Relaxed structures: GeO2

In GeO2, one Ge atom in 8 was replaced by Ga, Ag or Sb. All runs used one cell of 24 atoms, in which the atoms and the lattice relaxed.

Ga substituting for Ge in GeO2 (P41212), 1 in 8, spin-polarized, relaxed in r2SCAN:
{"group": "C2", "cell": {"a": 15.871, "b": 7.098, "c": 7.126, "beta": 116.6}, "sites": [["Ga", "2a", 0, 0.5748, 0], ["Ge", "2b", 0, 0.0754, 0.5], ["Ge", "4c", 0.1253, 0.2453, 0.946], ["Ge", "4c", 0.1261, 0.7544, 0.4563], ["Ge", "4c", 0.2499, 0.924, 0.252], ["O", "4c", 0.0203, 0.2181, 0.7161], ["O", "4c", 0.0227, 0.7243, 0.226], ["O", "4c", 0.105, 0.9497, 0.5791], ["O", "4c", 0.1086, 0.4408, 0.0728], ["O", "4c", 0.1457, 0.0487, 0.1087], ["O", "4c", 0.1484, 0.5599, 0.6224], ["O", "4c", 0.2274, 0.2726, 0.9133], ["O", "4c", 0.2297, 0.787, 0.431]]}

Ga substituting for Ge in GeO2 (P41212), 1 in 8, spin-polarized, relaxed in PBEsol:
{"group": "C2", "cell": {"a": 16.016, "b": 7.104, "c": 7.14, "beta": 116.44}, "sites": [["Ga", "2b", 0, 0.4284, 0.5], ["Ge", "2a", 0, 0.9271, 0], ["Ge", "4c", 0.1254, 0.7535, 0.8067], ["Ge", "4c", 0.1258, 0.2456, 0.2984], ["Ge", "4c", 0.2499, 0.5743, 0.2523], ["O", "4c", 0.0201, 0.7824, 0.8243], ["O", "4c", 0.0227, 0.275, 0.3211], ["O", "4c", 0.1052, 0.0506, 0.131], ["O", "4c", 0.1088, 0.5584, 0.6453], ["O", "4c", 0.1458, 0.951, 0.6831], ["O", "4c", 0.1479, 0.4403, 0.1741], ["O", "4c", 0.2276, 0.7285, 0.0427], ["O", "4c", 0.2301, 0.2126, 0.5279]]}

Sb substituting for Ge in GeO2 (P41212), 1 in 8, spin-polarized, relaxed in r2SCAN:
{"group": "C2", "cell": {"a": 16.407, "b": 6.884, "c": 7.272, "beta": 113.81}, "sites": [["Ge", "2a", 0, 0.9248, 0], ["Ge", "4c", 0.1265, 0.2459, 0.3046], ["Ge", "4c", 0.1368, 0.7468, 0.8378], ["Ge", "4c", 0.2478, 0.076, 0.7383], ["O", "4c", 0.031, 0.7766, 0.8431], ["O", "4c", 0.0312, 0.2887, 0.3473], ["O", "4c", 0.098, 0.0527, 0.1345], ["O", "4c", 0.1259, 0.5302, 0.7029], ["O", "4c", 0.1523, 0.4468, 0.1913], ["O", "4c", 0.1526, 0.9414, 0.7009], ["O", "4c", 0.2252, 0.1991, 0.5134], ["O", "4c", 0.2293, 0.7427, 0.066], ["Sb", "2b", 0, 0.4814, 0.5]]}

Sb substituting for Ge in GeO2 (P41212), 1 in 8, spin-polarized, relaxed in PBEsol:
{"group": "C2", "cell": {"a": 16.495, "b": 6.909, "c": 7.218, "beta": 113.63}, "sites": [["Ge", "2b", 0, 0.4248, 0.5], ["Ge", "4c", 0.1266, 0.7446, 0.8035], ["Ge", "4c", 0.1363, 0.2487, 0.3367], ["Ge", "4c", 0.2483, 0.575, 0.2384], ["O", "4c", 0.0295, 0.2753, 0.3384], ["O", "4c", 0.0306, 0.7844, 0.8446], ["O", "4c", 0.099, 0.5508, 0.6312], ["O", "4c", 0.1262, 0.0327, 0.1991], ["O", "4c", 0.1516, 0.9465, 0.6873], ["O", "4c", 0.1517, 0.4451, 0.1987], ["O", "4c", 0.2265, 0.6993, 0.0113], ["O", "4c", 0.2293, 0.2456, 0.5664], ["Sb", "2a", 0, 0.9792, 0]]}
